Relaxed structures: Ag3Cd

A uniaxial stress strained Ag3Cd along [0001]. Positive strain is tensile. The atoms and the rest of the lattice relaxed, so that the only stress is the imposed one.

Ag3Cd (P63/mmc), -1.5% uniaxial strain along [0001], relaxed in PBEsol (VASP):
{"group": "P6_3/mmc", "cell": {"a": 5.83, "c": 4.682}, "sites": [["Ag", "6h", 0.1652, 0.3304, 0.25], ["Cd", "2d", "1/3", "2/3", 0.75]]}

Ag3Cd (P63/mmc), -0.75% uniaxial strain along [0001], relaxed in PBEsol (VASP):
{"group": "P6_3/mmc", "cell": {"a": 5.815, "c": 4.718}, "sites": [["Ag", "6h", 0.1652, 0.3305, 0.25], ["Cd", "2d", "1/3", "2/3", 0.75]]}

Ag3Cd (P63/mmc), +0.75% uniaxial strain along [0001], relaxed in PBEsol (VASP):
{"group": "P6_3/mmc", "cell": {"a": 5.79, "c": 4.789}, "sites": [["Ag", "6h", 0.1653, 0.3306, 0.25], ["Cd", "2d", "1/3", "2/3", 0.75]]}

Ag3Cd (P63/mmc), +1.5% uniaxial strain along [0001], relaxed in PBEsol (VASP):
{"group": "P6_3/mmc", "cell": {"a": 5.781, "c": 4.825}, "sites": [["Ag", "6h", 0.1653, 0.3307, 0.25], ["Cd", "2d", "1/3", "2/3", 0.75]]}

Ag3Cd (P63/mmc), +1.5% uniaxial strain along [0001], other dimensions held, relaxed in PBEsol (VASP):
{"group": "P6_3/mmc", "cell": {"a": 5.801, "c": 4.825}, "sites": [["Ag", "6h", 0.1653, 0.3306, 0.25], ["Cd", "2d", "1/3", "2/3", 0.75]]}
